Computed properties of Cs3K2AgSb2 (R-3m)

The starting structure is a calculated one from the Open Quantum Materials Database.

How was it computed?
r2SCAN: meta-GGA DFT (our DFT code), gave the structure
PBEsol: plane-wave DFT (our DFT code), relaxed for itself
r2SCAN+SOC: meta-GGA DFT (our DFT code), at the r2SCAN geometry
SevenNet-l3i5: machine-learned potential, relaxed for itself

Computing times, on virtual CPUs of a shared AMD EPYC server
Method | k-points | One run
r2SCAN (our DFT code) | 5×5×5 | 58 s on 1 CPU
r2SCAN (VASP) | 5×5×5 | not given
PBEsol (our DFT code) | 5×5×5 | 30 s on 1 CPU
r2SCAN+SOC (our DFT code) | 5×5×5 | 71 s on 2 CPUs
HSE06 (VASP) | 3×3×3 | not given
SevenNet-l3i5 | n/a | under 1 s on 1 CPU
One run is the wall time to compute the 8-atom cell from scratch, at fixed geometry with those k-points, plus any analysis of its bands, orbitals and charges, which differs between methods.

Where are the atoms?
The crystal is trigonal (R-3m). Its primitive cell in POSCAR format:
Cs3K2AgSb2
1.0
-6.2681 0 0
3.1341 5.4284 0
3.1341 -1.8095 -9.839
K Ag Sb Cs
2 1 2 3
Direct
0.4291 0.7146 0.1437
0.5709 0.2854 0.8563
0 0.5 0.5
0.1826 0.5913 0.7739
0.8174 0.4087 0.2261
0 0 0
0.7264 0.8632 0.5896
0.2736 0.1368 0.4104

What does the calculation predict?
Property | r2SCAN | PBEsol | r2SCAN+SOC | SevenNet-l3i5
Band gap (eV) | 1.52 | 1.10 | 1.37 | n/a
Formation energy (eV/atom) | −0.556 | −0.420 | n/a | −0.408
Volume per atom (Å³) | 41.85 | 40.05 | n/a | 43.57
Bulk modulus (GPa) | n/a | 15 | n/a | 10
Harmonic-mean electron mass (m_e) | 0.213 | 0.185 | 0.213 | n/a
Harmonic-mean hole mass (m_e) | n/a | n/a | 1.10 | n/a
Shear modulus (GPa) | n/a | 8 | n/a | 5
Debye temperature from elasticity (K) | n/a | 134 | n/a | 110
Highest TO phonon at Γ (cm⁻¹) | n/a | 183 | n/a | 161

In r2SCAN the gap is indirect; the valence edge is mainly Sb p.

What is known of its stability?
At 0 K, PBEsol finds no imaginary vibration at the zone centre, though SevenNet-l3i5 finds a vibration that is very soft or unstable.